Hexagonal Ba2Zn2SiGe from first principles

This crystal was derived from Ba2Zn2SiSn (P-6m2) by replacing Sn by Ge.

Our DFT code relaxed the cell in r2SCAN, with our DFT code's soft PAW datasets, plane waves to 500 eV, Gaussian smearing of 0.1 eV. A copy was also relaxed with PBEsol (our DFT code).

Computing times, on virtual CPUs of a shared AMD EPYC server
Method | k-points | One run
r2SCAN (our DFT code) | 10×10×4 | 37 s on 1 CPU
PBEsol (our DFT code) | 10×10×4 | 46 s on 1 CPU
mBEEF (VASP) | 10×10×4 | not given
r2SCAN+SOC (our DFT code) | 10×10×4 | 90 s on 1 CPU
HSE06 (our DFT code) | 8×8×3 | 40 s on 4 CPUs
HSEsol (our DFT code) | 8×8×3 | 45 s on 4 CPUs
One run is the wall time to compute the 6-atom cell from scratch, at fixed geometry with those k-points, plus any analysis of its bands, orbitals and charges, which differs between methods.

The plasma energy is the unscreened one, from the bands' slopes on the Fermi surface, which was sampled on a fine grid of its own, and not on the k-mesh. It is not the plasmon's energy, which is shifted by transitions between bands. Among metals that have been measured, Drude fits to optical data mostly come within 10% of such values for simple and noble metals. They are up to about 40% lower for transition metals and their compounds, and lower still for strongly correlated ones. The mean over directions is a root mean square, and can be far from the value in any one direction: here the values in the basal plane and along c differ by a factor of up to 2.1. The resistivity is only the part that phonons cause in a perfect, ordered crystal, by the Boltzmann equation with harmonic phonons and no thermal expansion. In tests, half of 74 compounds measured 1.1 to 2 times r2SCAN's value, or 1.2 to 2.1 times PBEsol's, in part from their defects. A quarter measured more, carbides often several times as much, and a few about a third less than was computed. The mean over directions is the inverse of the mean conductivity, and is near a polycrystal's value.

The crystal is hexagonal (P-6m2). Its primitive cell in fractional coordinates:
a, b, c = 4.388, 4.388, 9.812 Å; α, β, γ = 90°, 90°, 120°
Si 0.6667 0.3333 0
Zn 0.3333 0.6667 0
Zn 0.6667 0.3333 0.5
Ge 0.3333 0.6667 0.5
Ba 0 0 0.2484
Ba 0 0 0.7516

At 0 K, r2SCAN finds no imaginary vibration in a supercell of 108 atoms.

Method | Formation energy (eV/atom) | Volume per atom (Å³) | Resistivity from phonons at 300 K (mean over directions), in μΩ cm | Drude plasma energy (mean over directions), in eV
r2SCAN | −0.529 | 27.27 | n/a | 1.95
PBEsol | −0.455 | 26.25 | 71.5 | 2.22

It has no band gap in r2SCAN. It has none in HSE06 or HSEsol either.